Relaxed structures: Ag3NbO4

In Ag3NbO4, every Nb atom was replaced by V or Bi. Each began in the structure of Ag3NbO4, and the atoms and the lattice relaxed within its symmetry.

Ag3NbO4 (I-42m), unstable to distortion according to a learned potential, relaxed in r2SCAN+rVV10 (our DFT code):
{"group": "I-42m", "cell": {"a": 5.058, "c": 10.024}, "sites": [["Ag", "2a", 0, 0, 0], ["Ag", "4d", 0, 0.5, 0.25], ["Nb", "2b", 0, 0, 0.5], ["O", "8i", 0.2122, 0.2122, 0.6068]]}

Ag3VO4 (I-42m), unstable to distortion according to a learned potential, relaxed in r2SCAN (our DFT code):
{"group": "I-42m", "cell": {"a": 4.973, "c": 9.813}, "sites": [["Ag", "2a", 0, 0, 0], ["Ag", "4d", 0, 0.5, 0.25], ["O", "8i", 0.2003, 0.2003, 0.6011], ["V", "2b", 0, 0, 0.5]]}

Ag3VO4 (I-42m), unstable to distortion according to a learned potential, relaxed in PBEsol (GPAW):
{"group": "I-42m", "cell": {"a": 4.929, "c": 9.724}, "sites": [["Ag", "2a", 0, 0, 0], ["Ag", "4d", 0, 0.5, 0.25], ["O", "8i", 0.203, 0.203, 0.6024], ["V", "2b", 0, 0, 0.5]]}

Ag3VO4 (I-42m), unstable to distortion according to a learned potential, relaxed in r2SCAN+rVV10 (our DFT code):
{"group": "I-42m", "cell": {"a": 4.945, "c": 9.756}, "sites": [["Ag", "2a", 0, 0, 0], ["Ag", "4d", 0, 0.5, 0.25], ["O", "8i", 0.2014, 0.2014, 0.6016], ["V", "2b", 0, 0, 0.5]]}

Ag3VO4 (I-42m), unstable to distortion according to a learned potential, relaxed in MS1 (VASP):
{"group": "I-42m", "cell": {"a": 5.024, "c": 9.864}, "sites": [["Ag", "2a", 0, 0, 0], ["Ag", "4d", 0, 0.5, 0.25], ["O", "8i", 0.2004, 0.2004, 0.6014], ["V", "2b", 0, 0, 0.5]]}

Ag3VO4 (I-42m), unstable to distortion according to a learned potential, relaxed in HSE06 (our DFT code):
{"group": "I-42m", "cell": {"a": 5.02, "c": 9.876}, "sites": [["Ag", "2a", 0, 0, 0], ["Ag", "4d", 0, 0.5, 0.25], ["O", "8i", 0.1967, 0.1967, 0.5998], ["V", "2b", 0, 0, 0.5]]}

Ag3BiO4 (I-42m), unstable to distortion according to a learned potential, relaxed in PBEsol (GPAW):
{"group": "I-42m", "cell": {"a": 5.1, "c": 10.326}, "sites": [["Ag", "2a", 0, 0, 0], ["Ag", "4d", 0, 0.5, 0.25], ["Bi", "2b", 0, 0, 0.5], ["O", "8i", 0.2324, 0.2324, 0.617]]}

Ag3BiO4 (I-42m), unstable to distortion according to a learned potential, relaxed in r2SCAN+rVV10 (our DFT code):
{"group": "I-42m", "cell": {"a": 5.1, "c": 10.426}, "sites": [["Ag", "2a", 0, 0, 0], ["Ag", "4d", 0, 0.5, 0.25], ["Bi", "2b", 0, 0, 0.5], ["O", "8i", 0.2288, 0.2288, 0.6153]]}

Ag3BiO4 (I-42m), unstable to distortion according to a learned potential, relaxed in MS1 (VASP):
{"group": "I-42m", "cell": {"a": 5.191, "c": 10.468}, "sites": [["Ag", "2a", 0, 0, 0], ["Ag", "4d", 0, 0.5, 0.25], ["Bi", "2b", 0, 0, 0.5], ["O", "8i", 0.2289, 0.2289, 0.6155]]}

Ag3BiO4 (I-42m), held on the lattice of Ag3NbO4, relaxed in r2SCAN (our DFT code):
{"group": "I-42m", "cell": {"a": 5.087, "c": 10.088}, "sites": [["Ag", "2a", 0, 0, 0], ["Ag", "4d", 0, 0.5, 0.25], ["Bi", "2b", 0, 0, 0.5], ["O", "8i", 0.2307, 0.2307, 0.6159]]}

Ag3BiO4 (I-42m), held on the lattice of Ag3NbO4, relaxed in PBEsol (GPAW):
{"group": "I-42m", "cell": {"a": 5.032, "c": 9.975}, "sites": [["Ag", "2a", 0, 0, 0], ["Ag", "4d", 0, 0.5, 0.25], ["Bi", "2b", 0, 0, 0.5], ["O", "8i", 0.2358, 0.2358, 0.6182]]}

Ag3BiO4 (I-42m), held on the lattice of Ag3NbO4, relaxed in r2SCAN+rVV10 (our DFT code):
{"group": "I-42m", "cell": {"a": 5.058, "c": 10.023}, "sites": [["Ag", "2a", 0, 0, 0], ["Ag", "4d", 0, 0.5, 0.25], ["Bi", "2b", 0, 0, 0.5], ["O", "8i", 0.2318, 0.2318, 0.6164]]}

Ag3BiO4 (I-42m), held on the lattice of Ag3NbO4, relaxed in MS1 (VASP):
{"group": "I-42m", "cell": {"a": 5.117, "c": 10.163}, "sites": [["Ag", "2a", 0, 0, 0], ["Ag", "4d", 0, 0.5, 0.25], ["Bi", "2b", 0, 0, 0.5], ["O", "8i", 0.2323, 0.2323, 0.6168]]}

Ag3BiO4 (I-42m), held on the lattice of Ag3NbO4, relaxed in HSE06 (VASP):
{"group": "I-42m", "cell": {"a": 5.126, "c": 10.154}, "sites": [["Ag", "2a", 0, 0, 0], ["Ag", "4d", 0, 0.5, 0.25], ["Bi", "2b", 0, 0, 0.5], ["O", "8i", 0.225, 0.225, 0.6135]]}
